Crystal record: Ti3InB (Pm-3m)

This crystal was derived from Zr3InB (Pm-3m) by replacing Zr by Ti.

Our DFT code relaxed the cell in r2SCAN, with our DFT code's soft PAW datasets, plane waves to 500 eV, Gaussian smearing of 0.1 eV. A copy was also relaxed with the hybrid HSE06 (our DFT code).

Computing times, on virtual CPUs of a shared AMD EPYC server
Method | k-points | One run
r2SCAN (our DFT code) | 8×8×8 | 20 s on 1 CPU
r2SCAN+SOC (VASP) | 8×8×8 | not given
HSE06 (our DFT code) | 7×7×7 | 45 s on 2 CPUs
One run is the wall time to compute the 5-atom cell from scratch, at fixed geometry with those k-points, plus any analysis of its bands, orbitals and charges, which differs between methods.

The plasma energy is the unscreened one, from the bands' slopes on the Fermi surface, which was sampled on a fine grid of its own, and not on the k-mesh. It is not the plasmon's energy, which is shifted by transitions between bands. Among metals that have been measured, Drude fits to optical data mostly come within 10% of such values for simple and noble metals. They are up to about 40% lower for transition metals and their compounds, and lower still for strongly correlated ones. The resistivity is only the part that phonons cause in a perfect, ordered crystal, by the Boltzmann equation with harmonic phonons and no thermal expansion. In tests, half of 74 compounds measured 1.1 to 2 times r2SCAN's value, or 1.2 to 2.1 times PBEsol's, in part from their defects. A quarter measured more, carbides often several times as much, and a few about a third less than was computed. With a mean free path under about 3 nm a real metal's resistivity begins to saturate. That is left out, and may be why PBEsol puts titanium's and vanadium's about 25% high. Vanadium's is 60% high in r2SCAN, which makes its coupling too strong. HSE06 tends to make a metal's bands too wide and its moments too large, so a GGA is often nearer to measurement.

{"space_group": "Pm-3m (No. 221)", "abc_angstrom": [4.317, 4.317, 4.317], "angles": [90, 90, 90], "sites": [["B", "1b", 0.5, 0.5, 0.5], ["Ti", "3c", 0, 0.5, 0.5], ["In", "1a", 0, 0, 0]]}

Property | r2SCAN | HSE06
Formation energy (eV/atom) | −0.478 | −0.482
Volume per atom (Å³) | 16.09 | 15.89
Resistivity from phonons at 300 K (mean over directions), in μΩ cm | 52.6 | n/a
Drude plasma energy (mean over directions), in eV | 3.13 | n/a

It has no band gap in r2SCAN, and the states at the Fermi level are mainly Ti d. It has none in HSE06 either.

At 0 K, r2SCAN finds no imaginary vibration in a supercell of 135 atoms.